Relaxed structures: Zr4TiC5

Films of Zr4TiC5 with (110) faces were cut to different thicknesses. Each has the bulk's composition, and bare surfaces. Indices refer to the conventional cell of the ordered crystal (I4/mmm). On the cubic axes of the simpler crystal in which Ti and Zr aren't told apart, (110) is of the type {100}. The in-plane lattice was held at the bulk's, and all atoms relaxed.

Zr4TiC5 (I4/mmm), relaxed in PBEsol:
{"group": "I4/mmm", "cell": {"a": 3.262, "c": 22.965}, "sites": [["C", "2b", 0, 0, 0.5], ["C", "4e", 0, 0, 0.0956], ["C", "4e", 0, 0, 0.3008], ["Ti", "2a", 0, 0, 0], ["Zr", "4e", 0, 0, 0.1988], ["Zr", "4e", 0, 0, 0.4032]]}

The (110) surface of Zr4TiC5 (I4/mmm), 4.6 Å film, relaxed in r2SCAN:
20
Lattice="4.6564 0 0 -2.3282 11.5813 0 0 0 15.307" pbc="T T F"
C 2.328 2.23 6.549
Zr 0 2.256 6.525
Zr 2.328 4.607 6.547
Zr 0 6.975 6.547
Zr 2.328 9.325 6.525
C 0 9.352 6.549
C 0 0 6.624
C 0 4.613 6.555
C 2.328 6.968 6.555
Ti 2.328 0 6.691
Ti 0 0 8.616
C 2.328 0 8.683
C 0 2.23 8.758
Zr 2.328 2.256 8.782
Zr 0 4.607 8.76
C 2.328 4.613 8.752
C 0 6.968 8.752
Zr 2.328 6.975 8.76
Zr 0 9.325 8.782
C 2.328 9.352 8.758

The (110) surface of Zr4TiC5 (I4/mmm), 4.6 Å film, relaxed in PBEsol:
20
Lattice="4.6139 0 0 -2.3069 11.4825 0 0 0 15.307" pbc="T T F"
Zr 0 2.24 6.532
Zr 2.307 9.243 6.532
C 0 0 6.618
C 2.307 2.212 6.551
C 0 4.575 6.556
Zr 2.307 4.568 6.551
Zr 0 6.914 6.551
C 2.307 6.908 6.556
C 0 9.271 6.551
Ti 2.307 0 6.69
Ti 0 0 8.617
C 2.307 0 8.689
C 0 2.212 8.756
Zr 2.307 2.24 8.775
Zr 0 4.568 8.756
C 2.307 4.575 8.751
C 0 6.908 8.751
Zr 2.307 6.914 8.756
Zr 0 9.243 8.775
C 2.307 9.271 8.756

The (110) surface of Zr4TiC5 (I4/mmm), 6.9 Å film, relaxed in r2SCAN:
30
Lattice="4.6564 0 0 -2.3282 11.5813 0 0 0 17.614" pbc="T T F"
C 2.328 2.205 6.513
C 0 4.625 6.491
Zr 2.328 4.613 6.529
Zr 0 6.968 6.529
C 2.328 6.957 6.491
C 0 9.377 6.513
Zr 0 2.233 6.554
Zr 2.328 9.348 6.554
C 0 0 6.652
Ti 2.328 0 6.73
Ti 0 0 8.807
C 2.328 0 8.807
C 0 2.252 8.807
Zr 2.328 2.284 8.807
Zr 0 4.608 8.807
C 2.328 4.618 8.807
C 0 6.964 8.807
Zr 2.328 6.973 8.807
Zr 0 9.297 8.807
C 2.328 9.329 8.807
Ti 2.328 0 10.884
C 0 0 10.962
Zr 0 2.233 11.06
C 2.328 2.205 11.101
C 0 4.625 11.123
Zr 2.328 4.613 11.085
Zr 0 6.968 11.085
C 2.328 6.957 11.123
Zr 2.328 9.348 11.06
C 0 9.377 11.101

The (110) surface of Zr4TiC5 (I4/mmm), 6.9 Å film, relaxed in PBEsol:
30
Lattice="4.6139 0 0 -2.3069 11.4825 0 0 0 17.614" pbc="T T F"
C 2.307 2.19 6.519
C 0 4.582 6.499
Zr 2.307 4.571 6.548
Zr 0 6.911 6.548
C 2.307 6.901 6.499
C 0 9.293 6.519
Zr 0 2.221 6.57
Zr 2.307 9.262 6.57
C 0 0 6.654
Ti 2.307 0 6.74
Ti 0 0 8.807
C 2.307 0 8.807
C 0 2.232 8.807
Zr 2.307 2.264 8.807
Zr 0 4.57 8.807
C 2.307 4.579 8.807
C 0 6.903 8.807
Zr 2.307 6.913 8.807
Zr 0 9.218 8.807
C 2.307 9.251 8.807
Ti 2.307 0 10.874
C 0 0 10.96
Zr 0 2.221 11.044
Zr 2.307 9.262 11.044
C 2.307 2.19 11.095
C 0 4.582 11.115
Zr 2.307 4.571 11.066
Zr 0 6.911 11.066
C 2.307 6.901 11.115
C 0 9.293 11.095

The (110) surface of Zr4TiC5 (I4/mmm), 9.2 Å film, relaxed in r2SCAN:
40
Lattice="4.6564 0 0 -2.3282 11.5813 0 0 0 19.921" pbc="T T F"
Zr 0 2.227 6.534
C 2.328 2.198 6.489
C 0 4.614 6.46
Zr 2.328 4.602 6.506
Zr 0 6.979 6.506
C 2.328 6.968 6.46
C 0 9.383 6.489
Zr 2.328 9.354 6.534
C 0 0 6.675
Ti 2.328 0 6.761
Ti 0 0 8.824
C 2.328 0 8.829
C 0 2.246 8.793
Zr 2.328 2.271 8.827
Zr 0 4.615 8.787
C 2.328 4.621 8.764
C 0 6.96 8.764
Zr 2.328 6.966 8.787
Zr 0 9.311 8.827
C 2.328 9.335 8.793
C 0 0 11.092
Ti 2.328 0 11.097
C 2.328 2.246 11.128
Zr 0 2.271 11.094
Zr 2.328 4.615 11.134
Zr 0 6.966 11.134
C 0 9.335 11.128
Zr 2.328 9.311 11.094
C 0 4.621 11.157
C 2.328 6.96 11.157
Ti 0 0 13.16
C 2.328 0 13.246
C 0 2.198 13.432
Zr 2.328 2.227 13.387
Zr 0 4.602 13.415
Zr 2.328 6.979 13.415
Zr 0 9.354 13.387
C 2.328 9.383 13.432
C 2.328 4.614 13.461
C 0 6.968 13.461

The (110) surface of Zr4TiC5 (I4/mmm), 9.2 Å film, relaxed in PBEsol:
40
Lattice="4.6139 0 0 -2.3069 11.4825 0 0 0 19.921" pbc="T T F"
C 2.307 2.181 6.509
C 0 4.576 6.472
Zr 2.307 4.564 6.539
Zr 0 6.918 6.539
C 2.307 6.906 6.472
C 0 9.302 6.509
Zr 0 2.215 6.565
Zr 2.307 9.268 6.565
C 0 0 6.681
Ti 2.307 0 6.785
Ti 0 0 8.844
C 0 2.227 8.803
Zr 2.307 2.254 8.837
Zr 0 4.576 8.802
C 2.307 4.582 8.78
C 0 6.901 8.78
Zr 2.307 6.907 8.802
Zr 0 9.229 8.837
C 2.307 9.255 8.803
C 2.307 0 8.852
C 0 0 11.069
Ti 2.307 0 11.077
C 2.307 2.227 11.118
Zr 0 2.254 11.084
C 0 4.582 11.141
Zr 2.307 4.576 11.119
Zr 0 6.907 11.119
C 2.307 6.901 11.141
Zr 2.307 9.229 11.084
C 0 9.255 11.118
Ti 0 0 13.136
C 2.307 0 13.24
C 0 2.181 13.412
Zr 2.307 2.215 13.356
Zr 0 4.564 13.382
C 2.307 4.576 13.449
C 0 6.906 13.449
Zr 2.307 6.918 13.382
Zr 0 9.268 13.356
C 2.307 9.302 13.412
